Crystal record: TaNb3Au6 (Amm2)

This crystal was built from Nb2Au3 (I4/mmm) by replacing 25% of the Nb by Ta in an ordered pattern.

How was it computed?
The geometry is from r2SCAN (our DFT code, 500 eV cutoff) under symmetry constraints. Values from the hybrid HSE06 (our DFT code) and PBEsol (our DFT code) follow a separate relaxation.

Computing times, on virtual CPUs of a shared AMD EPYC server
Method | k-points | One run
r2SCAN (our DFT code) | 8×8×8 | 3.6 min on 1 CPU
PBEsol (our DFT code) | 8×8×8 | 3 min on 1 CPU
TASK (VASP) | 8×8×8 | not given
r2SCAN+SOC (our DFT code) | 8×8×8 | 3.6 min on 12 CPUs
HSE06 (our DFT code) | 8×8×8 | 96 s on 16 CPUs
One run is the wall time to compute the 10-atom cell from scratch, at fixed geometry with those k-points, plus any analysis of its bands, orbitals and charges, which differs between methods.

HSE06 tends to make a metal's bands too wide and its moments too large, so a GGA is often nearer to measurement. The density of states is a broadened average over interpolated bands, and can be 20% or more from the value at the Fermi level itself.

Where are the atoms?
The crystal is orthorhombic (Amm2). Its primitive cell in extended XYZ format, in Å:
10
Lattice="2.906 2.906 0 2.9049 -2.9049 0 -1.453 -1.453 -10.3235" pbc="T T T"
Ta 1.453 1.453 -2.068
Nb 1.452 -1.452 -2.067
Nb 2.905 0.001 -8.259
Nb 0 0 -8.256
Au 0 0 -0.011
Au 2.905 0.001 -0.011
Au 1.453 1.453 -6.247
Au 1.452 -1.452 -6.244
Au 2.905 0.001 -4.066
Au 0 0 -4.066

What does the calculation predict?
Formation energy (eV/atom): r2SCAN gives −0.126, HSE06 gives −0.090, PBEsol gives −0.147
Volume per atom (Å³): r2SCAN gives 17.43, HSE06 gives 17.34, PBEsol gives 17.00
Bulk modulus (GPa): PBEsol gives 195
Density of states within 0.4 eV of E_F (states/eV per atom): r2SCAN gives 0.67, HSE06 gives 0.55, PBEsol gives 0.70
Shear modulus (GPa): PBEsol gives 61
Debye temperature from elasticity (K): PBEsol gives 253

It has no band gap in r2SCAN. It has none in HSE06 either.

What is known of its stability?
At 0 K, r2SCAN finds no imaginary vibration at the zone centre.